Relaxed structures: TaWSe2Te2

Biaxial strain was applied to TaWSe2Te2 in the (0001) plane. Positive strain is tensile. The atoms and the rest of the lattice relaxed, so that the only stress is the imposed one.

TaWSe2Te2 (P3m1), relaxed in r2SCAN+rVV10:
{"group": "P3m1", "cell": {"a": 3.491, "c": 13.621}, "sites": [["Se", "1a", 0, 0, 0.3824], ["Se", "1c", "2/3", "1/3", 0.6145], ["Ta", "1a", 0, 0, 0.7324], ["Te", "1a", 0, 0, 0.1317], ["Te", "1c", "2/3", "1/3", 0.8729], ["W", "1c", "2/3", "1/3", 0.2662]]}

TaWSe2Te2 (P3m1), relaxed in rVV10:
{"group": "P3m1", "cell": {"a": 3.543, "c": 13.674}, "sites": [["Se", "1a", 0, 0, 0.3842], ["Se", "1c", "2/3", "1/3", 0.6127], ["Ta", "1a", 0, 0, 0.7323], ["Te", "1a", 0, 0, 0.1299], ["Te", "1c", "2/3", "1/3", 0.8746], ["W", "1c", "2/3", "1/3", 0.2663]]}

TaWSe2Te2 (P3m1), -1% biaxial strain in the (0001) plane, relaxed in r2SCAN+rVV10:
{"group": "P3m1", "cell": {"a": 3.457, "c": 13.671}, "sites": [["Se", "1a", 0, 0, 0.383], ["Se", "1c", "2/3", "1/3", 0.6138], ["Ta", "1a", 0, 0, 0.7323], ["Te", "1a", 0, 0, 0.1314], ["Te", "1c", "2/3", "1/3", 0.8731], ["W", "1c", "2/3", "1/3", 0.2664]]}

TaWSe2Te2 (P3m1), -1% biaxial strain in the (0001) plane, relaxed in rVV10:
{"group": "P3m1", "cell": {"a": 3.508, "c": 13.734}, "sites": [["Se", "1a", 0, 0, 0.3849], ["Se", "1c", "2/3", "1/3", 0.612], ["Ta", "1a", 0, 0, 0.7321], ["Te", "1a", 0, 0, 0.1297], ["Te", "1c", "2/3", "1/3", 0.8747], ["W", "1c", "2/3", "1/3", 0.2666]]}

TaWSe2Te2 (P3m1), -0.5% biaxial strain in the (0001) plane, relaxed in r2SCAN+rVV10:
{"group": "P3m1", "cell": {"a": 3.474, "c": 13.646}, "sites": [["Se", "1a", 0, 0, 0.3827], ["Se", "1c", "2/3", "1/3", 0.6142], ["Ta", "1a", 0, 0, 0.7324], ["Te", "1a", 0, 0, 0.1315], ["Te", "1c", "2/3", "1/3", 0.873], ["W", "1c", "2/3", "1/3", 0.2663]]}

TaWSe2Te2 (P3m1), -0.5% biaxial strain in the (0001) plane, relaxed in rVV10:
{"group": "P3m1", "cell": {"a": 3.526, "c": 13.703}, "sites": [["Se", "1a", 0, 0, 0.3845], ["Se", "1c", "2/3", "1/3", 0.6124], ["Ta", "1a", 0, 0, 0.7323], ["Te", "1a", 0, 0, 0.1297], ["Te", "1c", "2/3", "1/3", 0.8748], ["W", "1c", "2/3", "1/3", 0.2664]]}

TaWSe2Te2 (P3m1), +0.5% biaxial strain in the (0001) plane, relaxed in r2SCAN+rVV10:
{"group": "P3m1", "cell": {"a": 3.509, "c": 13.594}, "sites": [["Se", "1a", 0, 0, 0.3821], ["Se", "1c", "2/3", "1/3", 0.6148], ["Ta", "1a", 0, 0, 0.7325], ["Te", "1a", 0, 0, 0.1318], ["Te", "1c", "2/3", "1/3", 0.8727], ["W", "1c", "2/3", "1/3", 0.2661]]}

TaWSe2Te2 (P3m1), +0.5% biaxial strain in the (0001) plane, relaxed in rVV10:
{"group": "P3m1", "cell": {"a": 3.561, "c": 13.641}, "sites": [["Se", "1a", 0, 0, 0.384], ["Se", "1c", "2/3", "1/3", 0.6129], ["Ta", "1a", 0, 0, 0.7323], ["Te", "1a", 0, 0, 0.13], ["Te", "1c", "2/3", "1/3", 0.8745], ["W", "1c", "2/3", "1/3", 0.2663]]}

TaWSe2Te2 (P3m1), +1% biaxial strain in the (0001) plane, relaxed in r2SCAN+rVV10:
{"group": "P3m1", "cell": {"a": 3.526, "c": 13.565}, "sites": [["Se", "1a", 0, 0, 0.3817], ["Se", "1c", "2/3", "1/3", 0.6151], ["Ta", "1a", 0, 0, 0.7326], ["Te", "1a", 0, 0, 0.1319], ["Te", "1c", "2/3", "1/3", 0.8727], ["W", "1c", "2/3", "1/3", 0.2659]]}

TaWSe2Te2 (P3m1), +1% biaxial strain in the (0001) plane, relaxed in rVV10:
{"group": "P3m1", "cell": {"a": 3.579, "c": 13.606}, "sites": [["Se", "1a", 0, 0, 0.3837], ["Se", "1c", "2/3", "1/3", 0.6132], ["Ta", "1a", 0, 0, 0.7324], ["Te", "1a", 0, 0, 0.13], ["Te", "1c", "2/3", "1/3", 0.8745], ["W", "1c", "2/3", "1/3", 0.2662]]}

TaWSe2Te2 (P3m1), +1% biaxial strain in the (0001) plane, other dimensions held, relaxed in r2SCAN+rVV10:
{"group": "P3m1", "cell": {"a": 3.526, "c": 13.607}, "sites": [["Se", "1a", 0, 0, 0.3815], ["Se", "1c", "2/3", "1/3", 0.6154], ["Ta", "1a", 0, 0, 0.7325], ["Te", "1a", 0, 0, 0.1324], ["Te", "1c", "2/3", "1/3", 0.8722], ["W", "1c", "2/3", "1/3", 0.266]]}

TaWSe2Te2 (P3m1), +1% biaxial strain in the (0001) plane, other dimensions held, relaxed in rVV10:
{"group": "P3m1", "cell": {"a": 3.579, "c": 13.671}, "sites": [["Se", "1a", 0, 0, 0.3833], ["Se", "1c", "2/3", "1/3", 0.6136], ["Ta", "1a", 0, 0, 0.7324], ["Te", "1a", 0, 0, 0.1306], ["Te", "1c", "2/3", "1/3", 0.8739], ["W", "1c", "2/3", "1/3", 0.2662]]}
